Relaxed structures: Ca2FeMoBi4

In Ca2FeMoBi4 at 6 GPa, every Bi atom was replaced by As or Sb. Each began in the structure of Ca2FeMoBi4, and the atoms and the lattice relaxed at 6 GPa within its symmetry.

Ca2FeMoBi4 (P-4m2), at 6 GPa, spin-polarized, relaxed in r2SCAN (VASP):
{"group": "P-4m2", "cell": {"a": 4.306, "c": 10.374}, "sites": [["Bi", "1c", 0.5, 0.5, 0.5], ["Bi", "1d", 0, 0, 0.5], ["Bi", "2g", 0, 0.5, 0.1677], ["Ca", "2g", 0, 0.5, 0.7407], ["Fe", "1b", 0.5, 0.5, 0], ["Mo", "1a", 0, 0, 0]]}

Ca2FeMoAs4 (P-4m2), at 6 GPa, spin-polarized, relaxed in PBE (VASP):
{"group": "P-4m2", "cell": {"a": 3.813, "c": 10.361}, "sites": [["As", "1c", 0.5, 0.5, 0.5], ["As", "1d", 0, 0, 0.5], ["As", "2g", 0, 0.5, 0.1563], ["Ca", "2g", 0, 0.5, 0.7223], ["Fe", "1b", 0.5, 0.5, 0], ["Mo", "1a", 0, 0, 0]]}

Ca2FeMoAs4 (P-4m2), at 6 GPa, spin-polarized, relaxed in r2SCAN (VASP):
{"group": "P-4m2", "cell": {"a": 3.789, "c": 10.452}, "sites": [["As", "1c", 0.5, 0.5, 0.5], ["As", "1d", 0, 0, 0.5], ["As", "2g", 0, 0.5, 0.1558], ["Ca", "2g", 0, 0.5, 0.7202], ["Fe", "1b", 0.5, 0.5, 0], ["Mo", "1a", 0, 0, 0]]}

Ca2FeMoSb4 (P-4m2), at 6 GPa, spin-polarized, relaxed in PBE (VASP):
{"group": "P-4m2", "cell": {"a": 4.159, "c": 10.355}, "sites": [["Ca", "2g", 0, 0.5, 0.7356], ["Fe", "1b", 0.5, 0.5, 0], ["Mo", "1a", 0, 0, 0], ["Sb", "1c", 0.5, 0.5, 0.5], ["Sb", "1d", 0, 0, 0.5], ["Sb", "2g", 0, 0.5, 0.1636]]}

Ca2FeMoSb4 (P-4m2), at 6 GPa, spin-polarized, relaxed in r2SCAN (VASP):
{"group": "P-4m2", "cell": {"a": 4.132, "c": 10.556}, "sites": [["Ca", "2g", 0, 0.5, 0.7319], ["Fe", "1b", 0.5, 0.5, 0], ["Mo", "1a", 0, 0, 0], ["Sb", "1c", 0.5, 0.5, 0.5], ["Sb", "1d", 0, 0, 0.5], ["Sb", "2g", 0, 0.5, 0.1615]]}
